Crystal record: KErCoS3 (Cmcm)

The starting structure is that of KCuZrSe3 (Cmcm), with Zr replaced by Er, Cu replaced by Co, and Se replaced by S.

VASP relaxed the atoms and the lattice in PBE, with PBE PAW potentials (S, K_sv, Co, Er_3), a 520 eV cutoff, Gaussian smearing of 0.05 eV and 3×3×2 k-points along the computed cell's own vectors. The spins are collinear and spin–orbit coupling is left out, so no moment has an orbital part. An atom's moment is the part within a sphere round it, so the atoms' moments needn't add up to the cell's. In a test, such moments on V to Ni lay typically 0.2 to 0.4 μB from measured ordered moments. In a test, a search of spin orders like the one below ended with antiparallel spins for three in four known antiferromagnets, and with parallel ones for seven in eight ferromagnets.

Computing times, on virtual CPUs of a shared Intel Xeon server
Method | k-points | Work | Runs | Total CPU time
PBE (VASP) | 3×3×2 | 1 cell of 24 atoms, relaxed | 10 | 6.9 h
A total includes any relaxation, mostly from another method's geometry, and further runs for band edges, spin states, other properties or references, whose cells and meshes can differ.

The 4f electrons of Er are frozen in the core, as in Er³⁺, so no computed moment includes theirs. By Hund's rules the free ion has 9 μB, from spin and orbit together, and a crystal's field can lower that. The PBE formation energy is against the pure elements, each relaxed by the same method. It includes the fitted corrections of Wang et al. (2021) that the Materials Project uses: −0.503 eV for each S. In a test on known compounds, such values lay typically 0.05 eV per atom from measured enthalpies, and over 0.18 in one case of ten. It doesn't show whether the crystal is stable against other compounds.

The crystal is orthorhombic (Cmcm). Its 24-atom cell in POSCAR format:
KErCoS3
1.0
1.9506 -7.1589 0
7.8024 0 0
0 0 10.3714
S K Co Er
12 4 4 4
Direct
0.2397 0.6901 0.4275
0.1224 0.9694 0.75
0.7603 0.8099 0.9275
0.7603 0.8099 0.5725
0.2397 0.6901 0.0725
0.8776 0.5306 0.25
0.2397 0.1901 0.4275
0.1224 0.4694 0.75
0.7603 0.3099 0.9275
0.7603 0.3099 0.5725
0.2397 0.1901 0.0725
0.8776 0.0306 0.25
0.5081 0.873 0.25
0.4919 0.627 0.75
0.5081 0.373 0.25
0.4919 0.127 0.75
0.055 0.7363 0.25
0.945 0.7637 0.75
0.055 0.2363 0.25
0.945 0.2637 0.75
0 0 0.5
0 0 0
0 0.5 0.5
0 0.5 0

Spin moments in μB, without the 4f electrons of Er, in the same order of atoms:
PBE: 0.10 0.00 −0.10 −0.10 0.10 0.00 −0.10 0.00 0.10 0.10 −0.10 0.00 0.00 0.00 0.00 0.00 2.03 −2.03 −2.03 2.03 0.00 0.00 0.00 0.00

Net spin moment of the 24-atom cell, without the 4f electrons of Er: PBE gives 0.00 μB
Formation energy: PBE gives −1.554 eV/atom
Volume: PBE gives 24.14 Å³ per atom

In PBE the state given has antiparallel spins that cancel, and a gap at the computed k-points. Its spins started with sizes of 4 μB on Co. The cell was doubled to hold this order. The crystal was first relaxed from a start with parallel spins, and two other patterns of signs were then tried at that geometry. The lower lay 34 meV per atom of Co below the first state, so it was relaxed in its turn and is the one given. The first had parallel spins, with a net moment of 12.00 μB for this cell. An order that wasn't tried may lie lower. The relaxation kept the symmetry of the atoms and their starting spins. Any distortions of under 0.02 Å were then averaged out.